Relaxed structures: CdZn5S4Se2

Shear strain was applied to CdZn5S4Se2 between [11-20] and [1-100]. The strain is the decrease of the right angle between them, in hundredths of a radian. Indices refer to the conventional cell of the ordered crystal (P3m1). Only the atoms relaxed in the strained cells.

CdZn5S4Se2 (P3m1), relaxed in HSE06 (our DFT code):
{"group": "P3m1", "cell": {"a": 3.938, "c": 19.529}, "sites": [["Cd", "1a", 0, 0, 0.3389], ["S", "1a", 0, 0, 0.4684], ["S", "1a", 0, 0, 0.7979], ["S", "1b", "1/3", "2/3", 0.1143], ["S", "1c", "2/3", "1/3", 0.9558], ["Se", "1b", "1/3", "2/3", 0.6327], ["Se", "1c", "2/3", "1/3", 0.2772], ["Zn", "1a", 0, 0, 0.678], ["Zn", "1b", "1/3", "2/3", 0.5062], ["Zn", "1b", "1/3", "2/3", 0.9938], ["Zn", "1c", "2/3", "1/3", 0.1513], ["Zn", "1c", "2/3", "1/3", 0.8355]]}

CdZn5S4Se2 (P3m1), relaxed in r2SCAN+D4 (our DFT code):
{"group": "P3m1", "cell": {"a": 3.895, "c": 19.387}, "sites": [["Cd", "1a", 0, 0, 0.3397], ["S", "1a", 0, 0, 0.4693], ["S", "1a", 0, 0, 0.7981], ["S", "1b", "1/3", "2/3", 0.1135], ["S", "1c", "2/3", "1/3", 0.9555], ["Se", "1b", "1/3", "2/3", 0.633], ["Se", "1c", "2/3", "1/3", 0.276], ["Zn", "1a", 0, 0, 0.6786], ["Zn", "1b", "1/3", "2/3", 0.5069], ["Zn", "1b", "1/3", "2/3", 0.9933], ["Zn", "1c", "2/3", "1/3", 0.1505], ["Zn", "1c", "2/3", "1/3", 0.8355]]}

CdZn5S4Se2 (P3m1), relaxed in WC (SIESTA):
{"group": "P3m1", "cell": {"a": 3.885, "c": 19.279}, "sites": [["Cd", "1a", 0, 0, 0.3403], ["S", "1a", 0, 0, 0.4696], ["S", "1a", 0, 0, 0.7989], ["S", "1b", "1/3", "2/3", 0.1134], ["S", "1c", "2/3", "1/3", 0.9559], ["Se", "1b", "1/3", "2/3", 0.6327], ["Se", "1c", "2/3", "1/3", 0.2763], ["Zn", "1a", 0, 0, 0.6792], ["Zn", "1b", "1/3", "2/3", 0.5056], ["Zn", "1b", "1/3", "2/3", 0.9928], ["Zn", "1c", "2/3", "1/3", 0.1498], ["Zn", "1c", "2/3", "1/3", 0.8355]]}

CdZn5S4Se2 (P3m1), +1.12% shear strain between [11-20] and [1-100], relaxed in HSE06 (our DFT code):
12
Lattice="1.9882 3.4215 0 1.95 -3.3995 0 0 0 -19.5293" pbc="T T T"
Zn 1.948 -1.126 -19.407
S 1.969 1.148 -18.667
Zn 1.976 1.148 -16.316
S 0.009 0 -15.583
Zn 0.014 0 -13.24
Se 1.987 -1.126 -12.355
Zn 1.975 -1.126 -9.886
S 0.004 0 -9.148
Cd 0.006 0 -6.619
Se 1.967 1.148 -5.414
Zn 1.959 1.148 -2.955
S 1.938 -1.126 -2.232

CdZn5S4Se2 (P3m1), +1.12% shear strain between [11-20] and [1-100], relaxed in PBEsol (our DFT code):
12
Lattice="1.9618 3.3761 0 1.9241 -3.3543 0 0 0 -19.3234" pbc="T T T"
Zn 1.923 -1.111 -19.195
S 1.945 1.133 -18.466
Zn 1.95 1.133 -16.144
S 0.009 0 -15.423
Zn 0.013 0 -13.112
Se 1.961 -1.111 -12.228
Zn 1.946 -1.111 -9.786
S 0.001 0 -9.063
Cd 0.006 0 -6.565
Se 1.941 1.133 -5.34
Zn 1.934 1.133 -2.912
S 1.913 -1.111 -2.199

CdZn5S4Se2 (P3m1), +1.12% shear strain between [11-20] and [1-100], relaxed in r2SCAN (our DFT code):
12
Lattice="1.9748 3.3986 0 1.9369 -3.3767 0 0 0 -19.4533" pbc="T T T"
Zn 1.935 -1.118 -19.324
S 1.956 1.14 -18.587
Zn 1.963 1.14 -16.253
S 0.009 0 -15.525
Zn 0.015 0 -13.199
Se 1.975 -1.119 -12.315
Zn 1.962 -1.118 -9.861
S 0.004 0 -9.128
Cd 0.006 0 -6.605
Se 1.954 1.14 -5.372
Zn 1.945 1.14 -2.931
S 1.924 -1.118 -2.21

CdZn5S4Se2 (P3m1), +1.12% shear strain between [11-20] and [1-100], relaxed in r2SCAN+D4 (our DFT code):
12
Lattice="1.9667 3.3846 0 1.9289 -3.3628 0 0 0 -19.3875" pbc="T T T"
Zn 1.926 -1.114 -19.258
S 1.948 1.136 -18.524
Zn 1.955 1.135 -16.198
S 0.009 0 -15.473
Zn 0.015 0 -13.156
Se 1.967 -1.114 -12.273
Zn 1.954 -1.114 -9.828
S 0.004 0 -9.099
Cd 0.006 0 -6.586
Se 1.946 1.136 -5.35
Zn 1.937 1.136 -2.918
S 1.915 -1.113 -2.201

CdZn5S4Se2 (P3m1), +1.12% shear strain between [11-20] and [1-100], relaxed in WC (SIESTA):
12
Lattice="1.9611 3.3749 0 1.9234 -3.3532 0 0 0 -19.2822" pbc="T T T"
Zn 1.923 -1.111 -19.144
S 1.945 1.132 -18.431
Zn 1.948 1.133 -16.11
S 0.01 0 -15.404
Zn 0.011 0 -13.097
Se 1.959 -1.111 -12.2
Zn 1.944 -1.111 -9.749
S 3.884 0.022 -9.054
Cd 0.005 0 -6.562
Se 1.939 1.132 -5.328
Zn 1.939 1.133 -2.888
S 1.916 -1.11 -2.187

CdZn5S4Se2 (P3m1), +2.25% shear strain between [11-20] and [1-100], relaxed in HSE06 (our DFT code):
12
Lattice="2.0074 3.4327 0 1.9307 -3.3883 0 0 0 -19.5293" pbc="T T T"
Zn 1.927 -1.114 -19.407
S 1.97 1.159 -18.667
Zn 1.983 1.159 -16.316
S 0.018 0 -15.583
Zn 0.028 0 -13.24
Se 2.006 -1.115 -12.355
Zn 1.981 -1.115 -9.886
S 0.009 0 -9.148
Cd 0.011 0 -6.619
Se 1.964 1.159 -5.414
Zn 1.949 1.159 -2.955
S 1.906 -1.114 -2.232

CdZn5S4Se2 (P3m1), +2.25% shear strain between [11-20] and [1-100], relaxed in PBEsol (our DFT code):
12
Lattice="1.9808 3.3871 0 1.9051 -3.3434 0 0 0 -19.3234" pbc="T T T"
Zn 1.901 -1.1 -19.195
S 1.944 1.144 -18.466
Zn 1.957 1.143 -16.144
S 0.019 0 -15.423
Zn 0.029 -0.001 -13.112
Se 1.981 -1.101 -12.228
Zn 1.954 -1.1 -9.786
S 0.007 0 -9.063
Cd 0.012 0 -6.565
Se 1.938 1.144 -5.34
Zn 1.922 1.145 -2.912
S 1.879 -1.099 -2.199

CdZn5S4Se2 (P3m1), +2.25% shear strain between [11-20] and [1-100], relaxed in r2SCAN (our DFT code):
12
Lattice="1.9939 3.4096 0 1.9177 -3.3656 0 0 0 -19.4533" pbc="T T T"
Zn 1.913 -1.107 -19.324
S 1.956 1.152 -18.587
Zn 1.97 1.151 -16.253
S 0.018 0 -15.525
Zn 0.03 -0.001 -13.199
Se 1.994 -1.109 -12.315
Zn 1.968 -1.108 -9.861
S 0.009 0 -9.128
Cd 0.012 0 -6.605
Se 1.952 1.152 -5.372
Zn 1.934 1.152 -2.931
S 1.891 -1.106 -2.21

CdZn5S4Se2 (P3m1), +2.25% shear strain between [11-20] and [1-100], relaxed in r2SCAN+D4 (our DFT code):
12
Lattice="1.9857 3.3956 0 1.9098 -3.3518 0 0 0 -19.3875" pbc="T T T"
Zn 1.904 -1.102 -19.258
S 1.947 1.147 -18.524
Zn 1.961 1.146 -16.198
S 0.019 0 -15.473
Zn 0.031 -0.001 -13.156
Se 1.987 -1.104 -12.273
Zn 1.961 -1.103 -9.828
S 0.009 0 -9.099
Cd 0.012 0 -6.586
Se 1.944 1.147 -5.35
Zn 1.925 1.148 -2.918
S 1.882 -1.101 -2.201

CdZn5S4Se2 (P3m1), +2.25% shear strain between [11-20] and [1-100], relaxed in WC (SIESTA):
12
Lattice="1.9801 3.3859 0 1.9044 -3.3422 0 0 0 -19.2822" pbc="T T T"
Zn 1.897 -1.101 -19.144
S 1.942 1.142 -18.431
Zn 1.954 1.142 -16.112
S 0.019 -0.002 -15.405
Zn 0.036 -0.003 -13.098
Se 1.988 -1.102 -12.2
Zn 1.953 -1.099 -9.749
S 0.005 0.001 -9.054
Cd 0.01 0.002 -6.562
Se 1.936 1.146 -5.327
Zn 1.921 1.145 -2.888
S 1.877 -1.097 -2.187

CdZn5S4Se2 (P3m1), +3.38% shear strain between [11-20] and [1-100], relaxed in HSE06 (our DFT code):
12
Lattice="2.0267 3.4438 0 1.9114 -3.3772 0 0 0 -19.5293" pbc="T T T"
Zn 1.907 -1.103 -19.408
S 1.97 1.171 -18.667
Zn 1.99 1.17 -16.316
S 0.027 -0.001 -15.583
Zn 0.043 -0.001 -13.24
Se 2.025 -1.105 -12.355
Zn 1.987 -1.104 -9.886
S 0.013 0 -9.148
Cd 0.017 -0.001 -6.619
Se 1.962 1.171 -5.414
Zn 1.938 1.171 -2.955
S 1.875 -1.102 -2.232

CdZn5S4Se2 (P3m1), +3.38% shear strain between [11-20] and [1-100], relaxed in PBEsol (our DFT code):
12
Lattice="1.9998 3.3981 0 1.886 -3.3324 0 0 0 -19.3234" pbc="T T T"
Zn 1.88 -1.088 -19.195
S 1.944 1.155 -18.466
Zn 1.964 1.154 -16.144
S 0.029 -0.001 -15.423
Zn 0.044 -0.002 -13.112
Se 2.001 -1.091 -12.227
Zn 1.96 -1.089 -9.786
S 0.01 0 -9.063
Cd 0.017 0 -6.565
Se 1.936 1.155 -5.34
Zn 1.911 1.157 -2.912
S 1.847 -1.086 -2.199

CdZn5S4Se2 (P3m1), +3.38% shear strain between [11-20] and [1-100], relaxed in r2SCAN (our DFT code):
12
Lattice="2.0131 3.4207 0 1.8986 -3.3546 0 0 0 -19.4533" pbc="T T T"
Zn 1.892 -1.095 -19.324
S 1.956 1.163 -18.587
Zn 1.977 1.162 -16.253
S 0.028 -0.001 -15.524
Zn 0.045 -0.002 -13.199
Se 2.014 -1.099 -12.315
Zn 1.974 -1.097 -9.861
S 0.013 -0.001 -9.128
Cd 0.018 0 -6.604
Se 1.95 1.163 -5.372
Zn 1.923 1.165 -2.931
S 1.859 -1.093 -2.21

CdZn5S4Se2 (P3m1), +3.38% shear strain between [11-20] and [1-100], relaxed in r2SCAN+D4 (our DFT code):
12
Lattice="2.0048 3.4066 0 1.8908 -3.3408 0 0 0 -19.3875" pbc="T T T"
Zn 1.882 -1.09 -19.258
S 1.947 1.158 -18.524
Zn 1.968 1.157 -16.198
S 0.028 -0.001 -15.473
Zn 0.046 -0.003 -13.156
Se 2.007 -1.095 -12.273
Zn 1.967 -1.093 -9.828
S 0.013 -0.001 -9.099
Cd 0.018 0 -6.586
Se 1.942 1.158 -5.351
Zn 1.914 1.16 -2.919
S 1.849 -1.089 -2.201

CdZn5S4Se2 (P3m1), +3.38% shear strain between [11-20] and [1-100], relaxed in WC (SIESTA):
12
Lattice="1.9991 3.3969 0 1.8854 -3.3312 0 0 0 -19.2822" pbc="T T T"
Zn 1.875 -1.09 -19.144
S 1.941 1.152 -18.432
Zn 1.959 1.152 -16.112
S 0.028 -0.002 -15.405
Zn 0.052 -0.002 -13.098
Se 2.01 -1.091 -12.2
Zn 1.961 -1.087 -9.749
S 0.011 0.002 -9.054
Cd 0.018 0 -6.561
Se 1.935 1.156 -5.327
Zn 1.908 1.158 -2.887
S 1.841 -1.084 -2.187
